Relaxed structures: GeO2

Films of GeO2 with (001) faces were cut to different thicknesses. Each has the bulk's composition, and bare surfaces. The in-plane lattice was held at the bulk's, and all atoms relaxed.

The (001) surface of GeO2 (P41212), 11.0 Å film, relaxed in PBE (Quantum ESPRESSO):
18
Lattice="5.0942 0 0 0 5.0942 0 0 0 22.8037" pbc="T T F"
O 1.813 3.985 6.144
Ge 3.045 3.431 7.072
O 3.606 1.759 7.215
O 4.014 4.251 8.317
Ge 4.17 0.893 8.65
O 0.796 1.16 8.984
O 3.341 1.317 10.162
Ge 1.622 1.573 10.491
O 1.416 3.303 10.827
O 1.131 0.755 11.977
Ge 0.925 4.12 12.312
O 4.3 3.864 12.642
O 1.751 3.707 13.82
Ge 3.472 3.44 14.153
O 3.628 1.704 14.486
O 4.035 4.306 15.589
Ge 4.596 0.884 15.731
O 0.734 1.438 16.66
